Crystal record: Pt3Al4 (R-3m)

This crystal was derived from Rh3Al4 (R-3m) by replacing Rh by Pt.

We optimised the atoms and lattice with plane-wave r2SCAN in VASP, keeping the symmetry. We then ran the hybrid HSE06 (VASP) on the result. For comparison we relaxed it with the machine-learned potential SevenNet-l3i5.

Computing times, on virtual CPUs of a shared Intel Xeon server
Method | k-points | One run
r2SCAN (VASP) | 10×10×10 | not given
r2SCAN (GPAW) | 10×10×10 | 6 min on 8 CPUs
MS2 (VASP) | 10×10×10 | not given
MS-PBEl (VASP) | 10×10×10 | not given
HSE06 (VASP) | 8×8×8 | not given
SevenNet-l3i5 | n/a | under 1 s on 1 CPU
One run is the wall time to compute the 7-atom cell from scratch, at fixed geometry with those k-points, plus any analysis of its bands, orbitals and charges, which differs between methods. HSE06 (VASP) takes its exact exchange from every second k-point along each axis.

HSE06 tends to make a metal's bands too wide and its moments too large, so a GGA is often nearer to measurement. The density of states is a broadened average over interpolated bands, and can be 20% or more from the value at the Fermi level itself.

data_Pt3Al4
_symmetry_space_group_name_H-M 'R-3m'
_symmetry_Int_Tables_number 166
_cell_length_a 4.255
_cell_length_b 4.255
_cell_length_c 20.679
_cell_angle_alpha 90
_cell_angle_beta 90
_cell_angle_gamma 120
loop_
_atom_site_label
_atom_site_fract_x
_atom_site_fract_y
_atom_site_fract_z
Al1 0 0 0.1293
Al2 0 0 0.3808
Pt1 0 0 0
Pt2 0 0 0.2496

Method | Formation energy (eV/atom) | Volume per atom (Å³) | Bulk modulus (GPa) | Density of states at E_F (states/eV per atom)
r2SCAN | −1.034 | 15.44 | n/a | 0.35
HSE06 | n/a | n/a | n/a | 0.27
SevenNet-l3i5 | −1.006 | 15.72 | 148 | n/a

It has no band gap in r2SCAN, and the states at the Fermi level are mainly Pt d. It has none in HSE06 either.

At 0 K, SevenNet-l3i5 finds no imaginary vibration in a supercell of 28 atoms.